Relaxed structures: CsCdBiBr6

In CsCdBiBr6, every Cd atom was replaced by Mg or Zn. Each began in the structure of CsCdBiBr6, and the atoms and the lattice relaxed within its symmetry.

CsCdBiBr6 (P312), relaxed in SOGGA (VASP):
{"group": "P312", "cell": {"a": 7.236, "c": 7.999}, "sites": [["Bi", "1f", "2/3", "1/3", 0.5], ["Br", "6l", 0.3233, 0.0335, 0.7038], ["Cd", "1b", 0, 0, 0.5], ["Cs", "1c", "1/3", "2/3", 0]]}

CsCdBiBr6 (P312), relaxed in r2SCAN+D3(BJ) (our DFT code):
{"group": "P312", "cell": {"a": 7.274, "c": 7.986}, "sites": [["Bi", "1f", "2/3", "1/3", 0.5], ["Br", "6l", 0.324, 0.0324, 0.7055], ["Cd", "1b", 0, 0, 0.5], ["Cs", "1c", "1/3", "2/3", 0]]}

CsMgBiBr6 (P312), relaxed in PBEsol (VASP):
{"group": "P312", "cell": {"a": 7.138, "c": 8.041}, "sites": [["Bi", "1f", "2/3", "1/3", 0.5], ["Br", "6l", 0.3132, 0.0258, 0.6978], ["Cs", "1c", "1/3", "2/3", 0], ["Mg", "1b", 0, 0, 0.5]]}

CsMgBiBr6 (P312), relaxed in SOGGA (VASP):
{"group": "P312", "cell": {"a": 7.114, "c": 8.048}, "sites": [["Bi", "1f", "2/3", "1/3", 0.5], ["Br", "6l", 0.3133, 0.0253, 0.6971], ["Cs", "1c", "1/3", "2/3", 0], ["Mg", "1b", 0, 0, 0.5]]}

CsMgBiBr6 (P312), relaxed in LDA (CP2K):
{"group": "P312", "cell": {"a": 7.112, "c": 7.738}, "sites": [["Bi", "1f", "2/3", "1/3", 0.5], ["Br", "6l", 0.3137, 0.0278, 0.7071], ["Cs", "1c", "1/3", "2/3", 0], ["Mg", "1b", 0, 0, 0.5]]}

CsZnBiBr6 (P312), relaxed in PBEsol (VASP):
{"group": "P312", "cell": {"a": 7.074, "c": 8.034}, "sites": [["Bi", "1f", "2/3", "1/3", 0.5], ["Br", "6l", 0.3065, 0.0212, 0.6941], ["Cs", "1c", "1/3", "2/3", 0], ["Zn", "1b", 0, 0, 0.5]]}

CsZnBiBr6 (P312), relaxed in LDA (our DFT code):
{"group": "P312", "cell": {"a": 6.941, "c": 7.839}, "sites": [["Bi", "1f", "2/3", "1/3", 0.5], ["Br", "6l", 0.3042, 0.0157, 0.6969], ["Cs", "1c", "1/3", "2/3", 0], ["Zn", "1b", 0, 0, 0.5]]}

CsZnBiBr6 (P312), relaxed in SOGGA (VASP):
{"group": "P312", "cell": {"a": 7.045, "c": 8.039}, "sites": [["Bi", "1f", "2/3", "1/3", 0.5], ["Br", "6l", 0.3061, 0.0205, 0.6933], ["Cs", "1c", "1/3", "2/3", 0], ["Zn", "1b", 0, 0, 0.5]]}

CsZnBiBr6 (P312), relaxed in r2SCAN+D3(BJ) (our DFT code):
{"group": "P312", "cell": {"a": 7.082, "c": 8.059}, "sites": [["Bi", "1f", "2/3", "1/3", 0.5], ["Br", "6l", 0.3075, 0.0197, 0.6944], ["Cs", "1c", "1/3", "2/3", 0], ["Zn", "1b", 0, 0, 0.5]]}

CsZnBiBr6 (P312), held on the lattice of CsCdBiBr6, relaxed in r2SCAN (our DFT code):
{"group": "P312", "cell": {"a": 7.312, "c": 8.16}, "sites": [["Bi", "1f", "2/3", "1/3", 0.5], ["Br", "6l", 0.3087, 0.029, 0.6902], ["Cs", "1c", "1/3", "2/3", 0], ["Zn", "1b", 0, 0, 0.5]]}

CsZnBiBr6 (P312), held on the lattice of CsCdBiBr6, relaxed in PBEsol (VASP):
{"group": "P312", "cell": {"a": 7.264, "c": 7.988}, "sites": [["Bi", "1f", "2/3", "1/3", 0.5], ["Br", "6l", 0.3074, 0.0303, 0.6934], ["Cs", "1c", "1/3", "2/3", 0], ["Zn", "1b", 0, 0, 0.5]]}

CsZnBiBr6 (P312), held on the lattice of CsCdBiBr6, relaxed in SOGGA (VASP):
{"group": "P312", "cell": {"a": 7.235, "c": 8.002}, "sites": [["Bi", "1f", "2/3", "1/3", 0.5], ["Br", "6l", 0.307, 0.0297, 0.6924], ["Cs", "1c", "1/3", "2/3", 0], ["Zn", "1b", 0, 0, 0.5]]}

CsZnBiBr6 (P312), held on the lattice of CsCdBiBr6, relaxed in LDA (CP2K) (doubtful: it relaxed to a cell whose proportions differ from the given one's by over 8%):
{"group": "P312", "cell": {"a": 7.321, "c": 7.211}, "sites": [["Bi", "1f", "2/3", "1/3", 0.5], ["Br", "6l", 0.3053, 0.0418, 0.7151], ["Cs", "1c", "1/3", "2/3", 0], ["Zn", "1b", 0, 0, 0.5]]}
